Relaxed structures: SiC

Films of SiC with (10-10) faces were cut to different thicknesses. Hydrogen caps every broken bond. The in-plane lattice was held at the bulk's, and all atoms relaxed.

The (10-10) surface of SiC (P63mc), 21.4 Å film, hydrogen-capped, relaxed in PBE:
36
Lattice="3.0919 0 0 0 5.0743 0 0 0 35.4089" pbc="T T F"
H 1.546 2.976 6.479
H 1.546 0.28 6.881
C 1.546 0.638 7.924
Si 1.546 2.525 7.912
C 0 3.172 8.779
Si 0 5.068 8.78
C 0 0.634 10.564
Si 0 2.542 10.566
Si 1.546 0.007 11.457
C 1.546 3.173 11.456
C 1.546 0.636 13.243
Si 1.546 2.543 13.242
Si 0 0.006 14.135
C 0 3.173 14.134
C 0 0.636 15.92
Si 0 2.543 15.919
Si 1.546 0.006 16.812
C 1.546 3.173 16.812
C 1.546 0.636 18.597
Si 1.546 2.543 18.597
Si 0 0.006 19.49
C 0 3.173 19.489
C 0 0.636 21.275
Si 0 2.543 21.274
Si 1.546 0.006 22.167
C 1.546 3.173 22.166
C 1.546 0.636 23.952
Si 1.546 2.544 23.952
Si 0 0.004 24.843
C 0 3.172 24.845
C 0 0.635 26.63
Si 0 2.531 26.629
C 1.546 3.175 27.485
Si 1.546 5.062 27.497
H 1.546 2.817 28.528
H 1.546 0.439 28.93
